IrRhZnSi (F-43m)

IrRhZnSi was built from IrRhZnGa (F-43m) by replacing Ga by Si.

We optimised the atoms and lattice with plane-wave r2SCAN in our DFT code, keeping the symmetry. For comparison we relaxed it with the hybrid HSE06 (our DFT code).

Computing times, on virtual CPUs of a shared Intel Xeon server
Method | k-points | One run
r2SCAN (our DFT code) | 11×11×11 | 36 s on 1 CPU
r2SCAN-L (VASP) | 11×11×11 | not given
r2SCAN+rVV10+SOC (our DFT code) | 11×11×11 | 78 s on 1 CPU
HSE06 (our DFT code) | 9×9×9 | 50 s on 4 CPUs
PBEsol+DMFT (w2dynamics) | 18×18×18 | not given
One run is the wall time to compute the 4-atom cell from scratch, at fixed geometry with those k-points, plus any analysis of its bands, orbitals and charges, which differs between methods. DMFT's k-points and times are for primitive cells, which can have fewer atoms, and one run covers its bands and all the iterations of its loop.

The plasma energy is the unscreened one, from the bands' slopes on the Fermi surface, which was sampled on a fine grid of its own, and not on the k-mesh. It is not the plasmon's energy, which is shifted by transitions between bands. Among metals that have been measured, Drude fits to optical data mostly come within 10% of such values for simple and noble metals. They are up to about 40% lower for transition metals and their compounds, and lower still for strongly correlated ones. Spin-orbit coupling can matter with Ir: in tests on metals with 5d elements, it lowered the plasma energy by 5% typically and 17% at most. The resistivity is only the part that phonons cause in a perfect, ordered crystal, by the Boltzmann equation with harmonic phonons and no thermal expansion. In tests, half of 74 compounds measured 1.1 to 2 times r2SCAN's value, or 1.2 to 2.1 times PBEsol's, in part from their defects. A quarter measured more, carbides often several times as much, and a few about a third less than was computed. Spin-orbit coupling is left out, and can matter with Ir: in tests with Ta, W, Re, Ir and Pt, leaving it out put the resistivity 4 to 36% low. HSE06 tends to make a metal's bands too wide and its moments too large, so a GGA is often nearer to measurement.

data_IrRhZnSi
_symmetry_space_group_name_H-M 'F-43m'
_symmetry_Int_Tables_number 216
_cell_length_a 5.917
_cell_length_b 5.917
_cell_length_c 5.917
_cell_angle_alpha 90
_cell_angle_beta 90
_cell_angle_gamma 90
loop_
_atom_site_label
_atom_site_fract_x
_atom_site_fract_y
_atom_site_fract_z
Zn1 0.25 0.25 0.25
Si1 0.25 0.25 0.75
Rh1 0 0 0
Ir1 0 0 0.5

Property | r2SCAN | HSE06
Formation energy (eV/atom) | −0.570 | −0.704
Volume per atom (Å³) | 12.95 | 12.90
Resistivity from phonons at 300 K (mean over directions), in μΩ cm | 15.22 | n/a
Drude plasma energy (mean over directions), in eV | 5.15 | n/a

It has no band gap in r2SCAN, and the states at the Fermi level are mainly Rh d and Ir d. It has none in HSE06 either. Dynamical mean-field theory (PBEsol+DMFT in w2dynamics; U = 4.5 eV and J = 0.67 eV on Rh d) describes the paramagnet at 600 K. Such results depend on U and J. The paramagnet is a Fermi liquid. It has a mass enhancement of 1.1 and no large unscreened d moment.

At 0 K, r2SCAN finds no imaginary vibration in a supercell of 256 atoms.